Crystal record: Gd2Ag2Pb (P4/mbm)

The starting structure is that of Y2Pd2In (P4/mbm), with Y replaced by Gd, Pd replaced by Ag, and In replaced by Pb.

Method
VASP relaxed the atoms and the lattice in PBE+U, with PBE PAW potentials (Ag, Gd, Pb_d), a 520 eV cutoff, Gaussian smearing of 0.1 eV, U = 6 eV on Gd f and 3×3×7 k-points along the computed cell's own vectors. The spins are collinear and spin–orbit coupling is left out, so no moment has an orbital part. An atom's moment is the part within a sphere round it, so the atoms' moments needn't add up to the cell's. In a test, a search of spin orders like the one below ended with antiparallel spins for three in four known antiferromagnets, and with parallel ones for seven in eight ferromagnets.

Computing times, on virtual CPUs of a shared Intel Xeon server
Method | k-points | Work | Runs | Total CPU time
PBE+U (VASP) | 3×3×7 | 1 cell of 10 atoms, relaxed | 7 | 41 h
A total includes any relaxation, mostly from another method's geometry, and further runs for band edges, spin states, other properties or references, whose cells and meshes can differ.

A machine-learned potential finds that the relaxed structure, once disturbed, distorts and gains about 10 meV per atom or more. The PBE+U formation energy is against the pure elements, each relaxed by the same method, and has no fitted corrections. In a test on known compounds, such values lay typically 0.05 eV per atom from measured enthalpies, and over 0.18 in one case of ten. It doesn't show whether the crystal is stable against other compounds.

Structure
The crystal is tetragonal, P4/mbm (No. 127), with a = 8.222 Å, c = 3.787 Å. These and the sites are of the conventional cell, and the computed one has 10 atoms.

Element | Site | Position | Spin moment in PBE+U (μB)
Ag | 4g | 0.3786, 0.1214, 0 | 0.00
Gd | 4h | 0.1732, 0.3268, 1/2 | 6.97
Pb | 2a | 0, 0, 0 | −0.03

Results
Property | Method and value
Net spin moment of the 10-atom cell | PBE+U gives 29.49 μB
Formation energy | PBE+U gives −0.340 eV/atom
Volume | PBE+U gives 25.60 Å³ per atom

In PBE+U the state given has parallel spins, and no gap or one of under 0.1 eV. Its spins started with sizes of 7 μB on Gd. The crystal was first relaxed from a start with parallel spins, and two other patterns of signs were then tried at that geometry. The first state is the one given. The nearest other had antiparallel spins that cancel, and lay within 1 meV per atom of Gd of it, above or below. So small a difference leaves the true order open. The relaxation kept the symmetry of the atoms and their starting spins. Any distortions of under 0.02 Å were then averaged out.